Relaxed structures: Ga2Te5

In Ga2Te5, every Ga atom was replaced by B, In or Tl. Each began in the structure of Ga2Te5, and the atoms and the lattice relaxed within its symmetry.

Ga2Te5 (I4/m), relaxed in PBE (our DFT code):
{"group": "I4/m", "cell": {"a": 8.205, "c": 6.971}, "sites": [["Ga", "4d", 0, 0.5, 0.25], ["Te", "2a", 0, 0, 0], ["Te", "8h", 0.1735, 0.3223, 0.5]]}

Ga2Te5 (I4/m), relaxed in AM05 (VASP):
{"group": "I4/m", "cell": {"a": 7.993, "c": 6.852}, "sites": [["Ga", "4d", 0, 0.5, 0.25], ["Te", "2a", 0, 0, 0], ["Te", "8h", 0.1721, 0.3145, 0.5]]}

B2Te5 (I4/m), relaxed in PBE (our DFT code):
{"group": "I4/m", "cell": {"a": 7.981, "c": 6.162}, "sites": [["B", "4d", 0, 0.5, 0.25], ["Te", "2a", 0, 0, 0], ["Te", "8h", 0.1481, 0.6519, 0.5]]}

B2Te5 (I4/m), relaxed in AM05 (VASP):
{"group": "I4/m", "cell": {"a": 7.759, "c": 6.104}, "sites": [["B", "4d", 0, 0.5, 0.25], ["Te", "2a", 0, 0, 0], ["Te", "8h", 0.1459, 0.6608, 0.5]]}

B2Te5 (I4/m), relaxed in r2SCAN+D4 (our DFT code):
{"group": "I4/m", "cell": {"a": 7.801, "c": 6.128}, "sites": [["B", "4d", 0, 0.5, 0.25], ["Te", "2a", 0, 0, 0], ["Te", "8h", 0.1456, 0.6601, 0.5]]}

In2Te5 (I4/m), relaxed in PBE (our DFT code):
{"group": "I4/m", "cell": {"a": 8.313, "c": 7.482}, "sites": [["In", "4d", 0, 0.5, 0.25], ["Te", "2a", 0, 0, 0], ["Te", "8h", 0.1831, 0.3143, 0.5]]}

In2Te5 (I4/m), relaxed in AM05 (VASP):
{"group": "I4/m", "cell": {"a": 8.111, "c": 7.347}, "sites": [["In", "4d", 0, 0.5, 0.25], ["Te", "2a", 0, 0, 0], ["Te", "8h", 0.1822, 0.3072, 0.5]]}

In2Te5 (I4/m), relaxed in r2SCAN+D4 (our DFT code):
{"group": "I4/m", "cell": {"a": 8.142, "c": 7.378}, "sites": [["In", "4d", 0, 0.5, 0.25], ["Te", "2a", 0, 0, 0], ["Te", "8h", 0.18, 0.3079, 0.5]]}

Tl2Te5 (I4/m), relaxed in PBE (our DFT code):
{"group": "I4/m", "cell": {"a": 8.315, "c": 7.638}, "sites": [["Te", "2a", 0, 0, 0], ["Te", "8h", 0.189, 0.3068, 0.5], ["Tl", "4d", 0, 0.5, 0.25]]}

Tl2Te5 (I4/m), relaxed in AM05 (VASP):
{"group": "I4/m", "cell": {"a": 8.109, "c": 7.473}, "sites": [["Te", "2a", 0, 0, 0], ["Te", "8h", 0.1876, 0.2999, 0.5], ["Tl", "4d", 0, 0.5, 0.25]]}

Tl2Te5 (I4/m), relaxed in r2SCAN+D4 (our DFT code):
{"group": "I4/m", "cell": {"a": 8.137, "c": 7.514}, "sites": [["Te", "2a", 0, 0, 0], ["Te", "8h", 0.1853, 0.3004, 0.5], ["Tl", "4d", 0, 0.5, 0.25]]}
